Relaxed structures: LaCo2Ge

Films of LaCo2Ge with (11-20) faces were cut to different thicknesses. Each has the bulk's composition, and bare surfaces. Indices refer to the conventional cell of the ordered crystal (R-3m). The in-plane lattice was held at the bulk's, and all atoms relaxed.

The (11-20) surface of LaCo2Ge (R-3m), 4.0 Å film, relaxed in LDA:
8
Lattice="6.669 0.0004 0 -1.7693 5.0006 0 0 0 15.0209" pbc="T T F"
La 2.45 2.5 6.079
Co 4.052 0.948 6.46
Co 0.848 4.053 6.46
Ge -0.885 2.5 6.564
Ge 3.334 0 8.457
Co 5.067 1.553 8.561
Co -0.168 3.448 8.561
La 0 0 8.942

The (11-20) surface of LaCo2Ge (R-3m), 6.1 Å film, relaxed in LDA:
12
Lattice="6.669 0.0004 0 -1.7693 5.0006 0 0 0 17.0418" pbc="T T F"
La 2.45 2.5 6.333
Ge -0.885 2.5 6.533
Co 4.183 0.834 6.613
Co 0.717 4.167 6.613
La 0 0 8.521
Ge 3.334 0 8.521
Co 4.531 2.306 8.521
Co 0.369 2.695 8.521
Co 4.183 0.834 10.428
Co 0.717 4.167 10.428
Ge -0.885 2.5 10.509
La 2.45 2.5 10.709

The (11-20) surface of LaCo2Ge (R-3m), 8.1 Å film, relaxed in LDA:
16
Lattice="6.669 0.0004 0 -1.7693 5.0006 0 0 0 19.0627" pbc="T T F"
La 2.45 2.5 6.302
Ge -0.885 2.5 6.51
Co 4.176 0.817 6.585
Co 0.723 4.184 6.585
La 0 0 8.469
Co 4.642 2.026 8.542
Co 0.257 2.975 8.542
Ge 3.334 0 8.573
Co 4.477 0.475 10.52
Ge -0.885 2.5 10.49
Co 0.423 4.526 10.52
La 2.45 2.5 10.594
Co 4.943 1.684 12.477
Co -0.043 3.317 12.477
Ge 3.334 0 12.553
La 0 0 12.761
